Relaxed structures: In2GaAlP4

In In2GaAlP4, one Al atom in 4 was replaced by Si, Zn or Hg. All runs used one cell of 32 atoms, in which the atoms and the lattice relaxed.

Si substituting for Al in In2GaAlP4 (I-42m), 1 in 4, relaxed in r2SCAN (VASP):
{"group": "I-4m2", "cell": {"a": 8.051, "c": 22.544}, "sites": [["Al", "2b", 0, 0, 0.5], ["Al", "2c", 0, 0.5, 0.25], ["Al", "2d", 0, 0.5, 0.75], ["Ga", "4e", 0, 0, 0.2523], ["Ga", "4f", 0, 0.5, 0.5004], ["In", "16j", 0.2465, 0.2491, 0.1242], ["P", "8i", 0, 0.2414, 0.9458], ["P", "8i", 0, 0.2487, 0.1939], ["P", "8i", 0, 0.2502, 0.4431], ["P", "8i", 0, 0.2534, 0.6912], ["Si", "2a", 0, 0, 0]]}

Si substituting for Al in In2GaAlP4 (I-42m), 1 in 4, relaxed in PBEsol (VASP):
{"group": "I-4m2", "cell": {"a": 8.033, "c": 22.443}, "sites": [["Al", "2b", 0, 0, 0.5], ["Al", "2c", 0, 0.5, 0.25], ["Al", "2d", 0, 0.5, 0.75], ["Ga", "4e", 0, 0, 0.2525], ["Ga", "4f", 0, 0.5, 0.5003], ["In", "16j", 0.2464, 0.249, 0.1242], ["P", "8i", 0, 0.2423, 0.9456], ["P", "8i", 0, 0.248, 0.1939], ["P", "8i", 0, 0.2508, 0.443], ["P", "8i", 0, 0.2529, 0.691], ["Si", "2a", 0, 0, 0]]}

Zn substituting for Al in In2GaAlP4 (I-42m), 1 in 4, relaxed in r2SCAN (VASP):
{"group": "I-4m2", "cell": {"a": 7.984, "c": 22.936}, "sites": [["Al", "2b", 0, 0, 0.5], ["Al", "2c", 0, 0.5, 0.25], ["Al", "2d", 0, 0.5, 0.75], ["Ga", "4e", 0, 0, 0.2492], ["Ga", "4f", 0, 0.5, 0.5015], ["In", "16j", 0.2483, 0.2513, 0.8755], ["P", "8i", 0, 0.2488, 0.6935], ["P", "8i", 0, 0.2494, 0.9431], ["P", "8i", 0, 0.2505, 0.4432], ["P", "8i", 0, 0.2507, 0.1925], ["Zn", "2a", 0, 0, 0]]}

Zn substituting for Al in In2GaAlP4 (I-42m), 1 in 4, relaxed in PBEsol (VASP):
{"group": "I-4m2", "cell": {"a": 7.961, "c": 22.837}, "sites": [["Al", "2b", 0, 0, 0.5], ["Al", "2c", 0, 0.5, 0.25], ["Al", "2d", 0, 0.5, 0.75], ["Ga", "4e", 0, 0, 0.249], ["Ga", "4f", 0, 0.5, 0.5015], ["In", "16j", 0.248, 0.2515, 0.8755], ["P", "8i", 0, 0.2482, 0.6934], ["P", "8i", 0, 0.2486, 0.9434], ["P", "8i", 0, 0.2502, 0.1922], ["P", "8i", 0, 0.2512, 0.4431], ["Zn", "2a", 0, 0, 0]]}

Hg substituting for Al in In2GaAlP4 (I-42m), 1 in 4, relaxed in r2SCAN (VASP):
{"group": "I-4m2", "cell": {"a": 8.022, "c": 23.045}, "sites": [["Al", "2b", 0, 0, 0.5], ["Al", "2c", 0, 0.5, 0.25], ["Al", "2d", 0, 0.5, 0.75], ["Ga", "4e", 0, 0, 0.2472], ["Ga", "4f", 0, 0.5, 0.5004], ["Hg", "2a", 0, 0, 0], ["In", "16j", 0.2462, 0.2475, 0.6259], ["P", "8i", 0, 0.2463, 0.6952], ["P", "8i", 0, 0.2497, 0.4432], ["P", "8i", 0, 0.2523, 0.1919], ["P", "8i", 0, 0.2627, 0.9388]]}

Hg substituting for Al in In2GaAlP4 (I-42m), 1 in 4, relaxed in PBEsol (VASP):
{"group": "I-4m2", "cell": {"a": 7.998, "c": 22.948}, "sites": [["Al", "2b", 0, 0, 0.5], ["Al", "2c", 0, 0.5, 0.25], ["Al", "2d", 0, 0.5, 0.75], ["Ga", "4e", 0, 0, 0.2471], ["Ga", "4f", 0, 0.5, 0.5005], ["Hg", "2a", 0, 0, 0], ["In", "16j", 0.2461, 0.2476, 0.6258], ["P", "8i", 0, 0.2457, 0.6951], ["P", "8i", 0, 0.2504, 0.4432], ["P", "8i", 0, 0.2518, 0.1917], ["P", "8i", 0, 0.2615, 0.939]]}
